Relaxed structures: HfTiO4

In HfTiO4, every Ti atom was replaced by Si, Zr, Nb or Sn. Each began in the structure of HfTiO4, and the atoms and the lattice relaxed within its symmetry.

HfTiO4 (P21), relaxed in PBEsol (VASP):
{"group": "P2_1", "cell": {"a": 4.83, "b": 4.922, "c": 5.077, "beta": 90.08}, "sites": [["Hf", "2a", 0.2661, 0.7437, 0.4651], ["O", "2a", 0.0503, 0.8707, 0.1246], ["O", "2a", 0.0968, 0.3563, 0.3689], ["O", "2a", 0.4459, 0.0006, 0.7747], ["O", "2a", 0.4665, 0.498, 0.7449], ["Ti", "2a", 0.2742, 0.2567, 0.0302]]}

HfSiO4 (P21), relaxed in PBEsol (VASP):
{"group": "P2_1", "cell": {"a": 4.573, "b": 5.04, "c": 5.293, "beta": 91.96}, "sites": [["Hf", "2a", 0.2282, 0.7198, 0.4135], ["O", "2a", 0.0393, 0.3334, 0.8699], ["O", "2a", 0.0618, 0.3489, 0.3369], ["O", "2a", 0.4619, 0.0528, 0.3295], ["O", "2a", 0.497, 0.0311, 0.8739], ["Si", "2a", 0.2958, 0.24, 0.0829]]}

HfNbO4 (P21), held on the lattice of HfTiO4, relaxed in PBEsol (VASP):
{"group": "P2_1", "cell": {"a": 4.83, "b": 4.922, "c": 5.077, "beta": 90.08}, "sites": [["Hf", "2a", 0.2643, 0.7393, 0.4593], ["Nb", "2a", 0.2788, 0.2481, 0.0386], ["O", "2a", 0.062, 0.8961, 0.1249], ["O", "2a", 0.0874, 0.3697, 0.3753], ["O", "2a", 0.4339, 0.9856, 0.7566], ["O", "2a", 0.4566, 0.4871, 0.7433]]}
